Relaxed structures: YNi4As2

Films of YNi4As2 with (001) faces were cut to different thicknesses. Each has the bulk's composition, and bare surfaces. The in-plane lattice was held at the bulk's, and all atoms relaxed.

The (001) surface of YNi4As2 (P42/mnm), 3.7 Å film, relaxed in r2SCAN:
14
Lattice="7.2118 0 0 0 7.2118 0 0 0 14.8636" pbc="T T F"
As 5.764 1.448 6.175
As 1.448 5.764 6.175
Y 3.606 3.606 6.527
Ni 2.241 0.569 6.886
Ni 0.569 2.241 6.886
Ni 6.643 4.971 6.886
Ni 4.971 6.643 6.886
Ni 4.175 1.365 7.978
Ni 5.847 3.037 7.978
Ni 1.365 4.175 7.978
Ni 3.037 5.847 7.978
Y 0 0 8.337
As 2.158 2.158 8.688
As 5.054 5.054 8.688

The (001) surface of YNi4As2 (P42/mnm), 3.7 Å film, relaxed in PBEsol:
14
Lattice="7.1476 0 0 0 7.1476 0 0 0 14.8636" pbc="T T F"
As 5.708 1.439 6.176
As 1.439 5.708 6.176
Y 3.574 3.574 6.557
Ni 2.244 0.578 6.855
Ni 0.578 2.244 6.855
Ni 6.569 4.904 6.855
Ni 4.904 6.569 6.855
Ni 4.152 1.33 8.009
Ni 5.817 2.996 8.009
Ni 1.33 4.152 8.009
Ni 2.996 5.817 8.009
Y 0 0 8.306
As 2.134 2.134 8.688
As 5.013 5.013 8.688

The (001) surface of YNi4As2 (P42/mnm), 5.6 Å film, relaxed in r2SCAN:
21
Lattice="7.2118 0 0 0 7.2118 0 0 0 16.7273" pbc="T T F"
As 5.622 1.589 6.357
Y 3.606 3.606 6.433
As 1.589 5.622 6.357
Ni 2.471 0.547 6.749
Ni 0.547 2.471 6.749
Ni 6.665 4.74 6.749
Ni 4.74 6.665 6.749
Y 0 0 8.364
Ni 4.252 1.209 8.364
As 2.102 2.102 8.364
Ni 6.003 2.959 8.364
Ni 1.209 4.252 8.364
As 5.109 5.109 8.364
Ni 2.959 6.003 8.364
Ni 2.471 0.547 9.979
Ni 0.547 2.471 9.979
Ni 6.665 4.74 9.979
Ni 4.74 6.665 9.979
Y 3.606 3.606 10.295
As 5.622 1.589 10.37
As 1.589 5.622 10.37

The (001) surface of YNi4As2 (P42/mnm), 5.6 Å film, relaxed in PBEsol:
21
Lattice="7.1476 0 0 0 7.1476 0 0 0 16.7273" pbc="T T F"
As 5.575 1.572 6.364
Y 3.574 3.574 6.444
As 1.572 5.575 6.364
Ni 2.457 0.565 6.72
Ni 0.565 2.457 6.72
Ni 6.582 4.69 6.72
Ni 4.69 6.582 6.72
Y 0 0 8.364
Ni 4.232 1.173 8.364
As 2.089 2.089 8.364
Ni 5.975 2.915 8.364
Ni 1.173 4.232 8.364
As 5.058 5.058 8.364
Ni 2.915 5.975 8.364
Ni 2.457 0.565 10.007
Ni 0.565 2.457 10.007
Ni 6.582 4.69 10.007
Ni 4.69 6.582 10.007
Y 3.574 3.574 10.283
As 5.575 1.572 10.364
As 1.572 5.575 10.364

The (001) surface of YNi4As2 (P42/mnm), 7.5 Å film, relaxed in r2SCAN:
28
Lattice="7.2118 0 0 0 7.2118 0 0 0 18.5909" pbc="T T F"
As 5.602 1.61 6.346
As 1.61 5.602 6.346
Y 3.606 3.606 6.475
Ni 2.468 0.574 6.728
Ni 0.574 2.468 6.728
Ni 6.638 4.744 6.728
Ni 4.744 6.638 6.728
Y 0 0 8.18
Ni 4.24 1.159 8.379
As 2.077 2.077 8.399
Ni 6.053 2.972 8.379
Ni 1.159 4.24 8.379
As 5.135 5.135 8.399
Ni 2.972 6.053 8.379
Ni 2.447 0.634 10.212
As 5.683 1.529 10.192
Ni 0.634 2.447 10.212
Ni 6.577 4.765 10.212
As 1.529 5.683 10.192
Ni 4.765 6.577 10.212
Y 3.606 3.606 10.411
Ni 4.18 1.138 11.863
Ni 6.074 3.032 11.863
Ni 1.138 4.18 11.863
Ni 3.032 6.074 11.863
Y 0 0 12.116
As 1.996 1.996 12.244
As 5.215 5.215 12.244

The (001) surface of YNi4As2 (P42/mnm), 7.5 Å film, relaxed in PBEsol:
28
Lattice="7.1476 0 0 0 7.1476 0 0 0 18.5909" pbc="T T F"
As 5.557 1.591 6.356
As 1.591 5.557 6.356
Y 3.574 3.574 6.492
Ni 2.453 0.586 6.703
Ni 0.586 2.453 6.703
Ni 6.561 4.694 6.703
Ni 4.694 6.561 6.703
Y 0 0 8.206
Ni 4.215 1.132 8.378
As 2.06 2.06 8.397
Ni 6.016 2.933 8.378
Ni 1.132 4.215 8.378
As 5.088 5.088 8.397
Ni 2.933 6.016 8.378
Ni 2.442 0.641 10.212
As 5.634 1.514 10.193
Ni 0.641 2.442 10.212
Ni 6.506 4.706 10.212
As 1.514 5.634 10.193
Ni 4.706 6.506 10.212
Y 3.574 3.574 10.385
Ni 4.16 1.12 11.888
Ni 6.027 2.988 11.888
Ni 1.12 4.16 11.888
Ni 2.988 6.027 11.888
Y 0 0 12.099
As 1.983 1.983 12.235
As 5.165 5.165 12.235

The (001) surface of YNi4As2 (P42/mnm), 9.3 Å film, relaxed in r2SCAN:
35
Lattice="7.2118 0 0 0 7.2118 0 0 0 20.4545" pbc="T T F"
As 5.608 1.604 6.369
As 1.604 5.608 6.369
Y 3.606 3.606 6.469
Ni 2.467 0.568 6.723
Ni 0.568 2.467 6.723
Ni 6.643 4.745 6.723
Ni 4.745 6.643 6.723
Y 0 0 8.239
Ni 4.243 1.164 8.378
As 2.063 2.063 8.382
Ni 6.048 2.969 8.378
Ni 1.164 4.243 8.378
As 5.149 5.149 8.382
Ni 2.969 6.048 8.378
Ni 2.502 0.626 10.227
As 5.658 1.553 10.227
Ni 0.626 2.502 10.227
Y 3.606 3.606 10.227
Ni 6.585 4.71 10.227
As 1.553 5.658 10.227
Ni 4.71 6.585 10.227
Ni 4.243 1.164 12.077
As 2.063 2.063 12.072
Ni 6.048 2.969 12.077
Ni 1.164 4.243 12.077
As 5.149 5.149 12.072
Ni 2.969 6.048 12.077
Y 0 0 12.215
Ni 2.467 0.568 13.732
Ni 0.568 2.467 13.732
Ni 6.643 4.745 13.732
Ni 4.745 6.643 13.732
Y 3.606 3.606 13.985
As 5.608 1.604 14.085
As 1.604 5.608 14.085

The (001) surface of YNi4As2 (P42/mnm), 9.3 Å film, relaxed in PBEsol:
35
Lattice="7.1476 0 0 0 7.1476 0 0 0 20.4545" pbc="T T F"
As 5.563 1.584 6.375
As 1.584 5.563 6.375
Y 3.574 3.574 6.492
Ni 2.449 0.581 6.701
Ni 0.581 2.449 6.701
Ni 6.566 4.698 6.701
Ni 4.698 6.566 6.701
Y 0 0 8.256
Ni 4.216 1.139 8.377
As 2.047 2.047 8.387
Ni 6.009 2.931 8.377
Ni 1.139 4.216 8.377
As 5.1 5.1 8.387
Ni 2.931 6.009 8.377
Ni 2.481 0.628 10.227
As 5.609 1.539 10.227
Ni 0.628 2.481 10.227
Y 3.574 3.574 10.227
Ni 6.519 4.666 10.227
As 1.539 5.609 10.227
Ni 4.666 6.519 10.227
Ni 4.216 1.139 12.078
As 2.047 2.047 12.068
Ni 6.009 2.931 12.078
Ni 1.139 4.216 12.078
As 5.1 5.1 12.068
Ni 2.931 6.009 12.078
Y 0 0 12.198
Ni 2.449 0.581 13.753
Ni 0.581 2.449 13.753
Ni 6.566 4.698 13.753
Ni 4.698 6.566 13.753
Y 3.574 3.574 13.962
As 5.563 1.584 14.08
As 1.584 5.563 14.08
